Crystal record: MgAl2Se4 (I-42m)

The starting structure is a calculated one from the Alexandria database (agm005908238).

How was it computed?
The geometry is from r2SCAN (VASP, 450 eV cutoff) under symmetry constraints. Single-point runs followed with G0W0@HSE06 (VASP).

Computing times, on virtual CPUs of a shared Intel Xeon server
Method | k-points | One run
r2SCAN (VASP) | 5×5×5 | 69 s on 1 CPU
MS2 (VASP) | 5×5×5 | 1.9 min on 1 CPU
LC-ωPBE (VASP) | 3×3×3 | 2.9 min on 1 CPU
HSE06 (VASP) | 3×3×3 | 2.5 min on 1 CPU
G0W0@HSE06 (VASP) | 2×2×2 | 3.8 min on 12 CPUs
evGW0@r2SCAN (VASP) | 2×2×2 | 7.8 min on 2 CPUs
One run is the wall time to compute the 7-atom cell from scratch, at fixed geometry with those k-points, plus any analysis of its bands, orbitals and charges, which differs between methods.

The G0W0@HSE06 gap is rough, as its basis and k-mesh aren't fully converged. For the thermal conductivity, force constants were fitted to randomly displaced supercells, with k-meshes of their own, for the phonons' Boltzmann equation with three-phonon, four-phonon and isotope scattering. The crystal is perfect, ordered and at its 0 K volume, and conduction and scattering by electrons are left out. With r2SCAN or PBEsol, half of about 90 measured crystals came within a fifth and nine in ten within a factor of 2, not counting the softest and most anharmonic, for which no value is given. Where no program gave Born charges under r2SCAN, PBEsol's were used, which in eleven tests changed a value by up to 4%. A learned potential lacks long-range dipole forces, and is typically 10 to 25% from DFT.

What does the calculation predict?
Property | r2SCAN | G0W0@HSE06
Band gap (eV) | 2.69 | 3.84
Formation energy (eV/atom) | −1.152 | n/a
Volume per atom (Å³) | 25.22 | n/a
Mean lattice thermal conductivity at 300 K (W/(m K)) | 13.0 | n/a

In r2SCAN the gap is indirect; the valence edge is mainly Se p; the conduction edge is mainly Se s and Al s. The self-consistent evGW0@r2SCAN in the program VASP gives a band gap of 3.83 eV. LC-ωPBE typically makes a semiconductor's gap 4.5 eV too wide. The hybrid LC-ωPBE in the program VASP disagrees on the band gap, giving 7.88 eV. PBEsol in the program VASP disagrees on the mean lattice thermal conductivity at 300 K, giving 9.6 W/(m K).

What is known of its stability?
At 0 K, r2SCAN finds no imaginary vibration at the zone centre.

Where are the atoms?
data_MgAl2Se4
_symmetry_space_group_name_H-M 'I-42m'
_symmetry_Int_Tables_number 121
_cell_length_a 5.458
_cell_length_b 5.458
_cell_length_c 11.851
_cell_angle_alpha 90
_cell_angle_beta 90
_cell_angle_gamma 90
loop_
_atom_site_label
_atom_site_fract_x
_atom_site_fract_y
_atom_site_fract_z
Mg1 0 0 0
Al1 0 0.5 0.25
Se1 0.2666 0.2666 0.1287